Relaxed structures: SnO2

In SnO2, one Sn atom in 8 was replaced by Fe or In. All runs used one cell of 24 atoms, in which the atoms and the lattice relaxed.

Fe substituting for Sn in SnO2 (Pa-3), 1 in 8, spin-polarized, relaxed in PBE (Quantum ESPRESSO):
{"group": "R-3", "cell": {"a": 7.183, "c": 17.954}, "sites": [["Fe", "3b", 0, 0, 0.5], ["O", "6c", 0, 0, 0.1704], ["O", "6c", 0, 0, 0.324], ["O", "18f", 0.0413, 0.2543, 0.4455], ["O", "18f", 0.0566, 0.4482, 0.6102], ["Sn", "3a", 0, 0, 0], ["Sn", "9d", 0, 0.5, 0.5], ["Sn", "9e", 0, 0.5, 0]]}

In substituting for Sn in SnO2 (Pa-3), 1 in 8, relaxed in PBE (Quantum ESPRESSO):
{"group": "R-3", "cell": {"a": 7.372, "c": 17.836}, "sites": [["In", "3b", 0, 0, 0.5], ["O", "6c", 0, 0, 0.1679], ["O", "6c", 0, 0, 0.3313], ["O", "18f", 0.0386, 0.7688, 0.9434], ["O", "18f", 0.049, 0.6161, 0.1092], ["Sn", "3a", 0, 0, 0], ["Sn", "9d", 0, 0.5, 0.5], ["Sn", "9e", 0, 0.5, 0]]}
